Relaxed structures: La3YO6

One point defect at a time was put into La3YO6: O vacancy (site 4 of 6); O vacancy (site 6 of 6). The perfect cell has 30 atoms. Its lattice was held, and the atoms relaxed.

A neutral O vacancy (site 4 of 6) in La3YO6 (P3m1), 30-atom cell, relaxed in PBEsol (VASP):
{"group": "P31m", "cell": {"a": 6.658, "c": 11.939}, "sites": [["La", "1a", 0, 0, 0.3929], ["La", "1a", 0, 0, 0.879], ["La", "2b", "1/3", "2/3", 0.3871], ["La", "2b", "1/3", "2/3", 0.8725], ["La", "3c", 0, 0.6671, 0.1268], ["O", "1a", 0, 0, 0.1787], ["O", "2b", "1/3", "2/3", 0.1797], ["O", "2b", "1/3", "2/3", 0.6687], ["O", "3c", 0, 0.3392, 0.9922], ["O", "3c", 0, 0.3411, 0.5076], ["O", "3c", 0, 0.6693, 0.3273], ["O", "3c", 0, 0.6725, 0.809], ["Y", "3c", 0, 0.6521, 0.626]]}

A neutral O vacancy (site 6 of 6) in La3YO6 (P3m1), 30-atom cell, relaxed in PBEsol (VASP):
{"group": "P31m", "cell": {"a": 6.658, "c": 11.939}, "sites": [["La", "3c", 0, 0.3306, 0.1242], ["La", "3c", 0, 0.6562, 0.3848], ["La", "3c", 0, 0.6671, 0.8739], ["O", "1a", 0, 0, 0.9957], ["O", "2b", "1/3", "2/3", 0.5059], ["O", "2b", "1/3", "2/3", 0.9937], ["O", "3c", 0, 0.3245, 0.3262], ["O", "3c", 0, 0.3353, 0.8147], ["O", "3c", 0, 0.6617, 0.1778], ["O", "3c", 0, 0.671, 0.6684], ["Y", "3c", 0, 0.3387, 0.6294]]}
